Crystal record: Y4Co4Si3Ge (I4mm)

This crystal was built from YCoSi (P4/nmm) by replacing 25% of the Si by Ge in an ordered pattern.

Structure relaxed by r2SCAN in our DFT code. Also run on that structure: LDA (VASP). Relaxed separately: PBEsol (our DFT code) and the machine-learned potential PET-OMat-S.

Computing times, on virtual CPUs of a shared AMD EPYC server
Method | k-points | One run
r2SCAN (our DFT code) | 6×6×6 | 84 s on 1 CPU
PBEsol (our DFT code) | 6×6×6 | 49 s on 1 CPU
LDA (VASP) | 6×6×6 | not given
PET-OMat-S | n/a | under 1 s on 1 CPU
PBEsol+DMFT (w2dynamics) | 6×6×6 | not given
One run is the wall time to compute the 12-atom cell from scratch, at fixed geometry with those k-points, plus any analysis of its bands, orbitals and charges, which differs between methods. DMFT's k-points and times are for primitive cells, which can have fewer atoms, and one run covers its bands and all the iterations of its loop.

The properties listed below are for a state with no moment on Co. The density of states is a broadened average over interpolated bands, and can be 20% or more from the value at the Fermi level itself.

The crystal is tetragonal, I4mm (No. 107), with a = 5.530 Å, c = 13.849 Å. Its sites are Ge 2a (0, 0, 0.1515); Si 2a (0, 0, 0.6602), 4b (0, 1/2, 0.3415); Co 8c (0.252, 0.252, 0.2513); Y 2a (0, 0, 0.9060), 2a (0, 0, 0.4070), 4b (0, 1/2, 0.0936).

At 0 K, r2SCAN finds no imaginary vibration at the zone centre. Its r2SCAN energy of mixing from YCoSi and YCoGe in the P4/nmm structure is +6 meV/atom.

Property | r2SCAN | PBEsol | PET-OMat-S | LDA
Formation energy (eV/atom) | −0.696 | −0.792 | −0.731 | n/a
Volume per atom (Å³) | 17.64 | 17.00 | 17.61 | n/a
Bulk modulus (GPa) | n/a | 103 | 88 | n/a
Density of states within 0.4 eV of E_F (states/eV per atom) | 0.69 | 0.88 | n/a | 0.86
Shear modulus (GPa) | n/a | 59 | 54 | n/a
Debye temperature from elasticity (K) | n/a | 399 | 386 | n/a

It has no band gap in r2SCAN, and the states at the Fermi level are mainly Y d and Co d. Dynamical mean-field theory (PBEsol+DMFT in w2dynamics; U = 7.3 eV and J = 0.88 eV on Co d) describes the paramagnet at 600 K. Such results depend on U and J. The paramagnet is a Fermi liquid. It has a mass enhancement of 1.2 and no large unscreened d moment.